Crystal record: SiSb2Te4 (R3m)

SiSb2Te4 was modelled from SiSb2Te4 (R-3m) by rearranging the Si and Sb atoms into a pattern of space group R3m.

How was it computed?
Structure relaxed by r2SCAN+rVV10 in the program VASP. Also run on that structure: the hybrid HSE06 (VASP) and the hybrid PBEsol0 (VASP).

Computing times, on virtual CPUs of a shared Intel Xeon server
Method | k-points | One run
r2SCAN+rVV10 (VASP) | 9×9×9 | 12 min on 16 CPUs
SCAN+rVV10 (VASP) | 9×9×9 | 18 min on 6 CPUs
PBEsol0 (VASP) | 4×4×4 | 42 min on 16 CPUs
HSE06 (VASP) | 5×5×5 | 99 min on 16 CPUs
One run is the wall time to compute the 14-atom cell from scratch, at fixed geometry with those k-points, plus any analysis of its bands, orbitals and charges, which differs between methods. Semilocal runs correct the energies, forces and stresses of PBEsol0 (VASP) for a coarse k-mesh, and a single run's time leaves them out.

Spin-orbit coupling is left out of the properties listed below, though the crystal holds Sb and Te. PBEsol0 is a global hybrid on PBEsol.

Where are the atoms?
data_SiSb2Te4
_symmetry_space_group_name_H-M 'R3m'
_symmetry_Int_Tables_number 160
_cell_length_a 4.213
_cell_length_b 4.213
_cell_length_c 83.126
_cell_angle_alpha 90
_cell_angle_beta 90
_cell_angle_gamma 120
loop_
_atom_site_label
_atom_site_fract_x
_atom_site_fract_y
_atom_site_fract_z
Si1 0 0 0.9991
Sb1 0 0 0.5031
Sb2 0 0 0.7097
Si2 0 0 0.2144
Sb3 0 0 0.7878
Sb4 0 0 0.2886
Te1 0 0 0.0639
Te2 0 0 0.5639
Te3 0 0 0.4335
Te4 0 0 0.9345
Te5 0 0 0.1455
Te6 0 0 0.6467
Te7 0 0 0.3518
Te8 0 0 0.8577

Si has 6 Te at 2.78 to 3.11 Å; Sb has 6 Te at 2.98 to 3.18 Å.

What does the calculation predict?
Band gap (eV): r2SCAN+rVV10 gives 0.05, HSE06 gives 0.26, PBEsol0 gives 0.82
Formation energy (eV/atom): r2SCAN+rVV10 gives −0.017
Volume per atom (Å³): r2SCAN+rVV10 gives 30.43

The r2SCAN+rVV10 gap is so narrow that the bands may be crossed or inverted.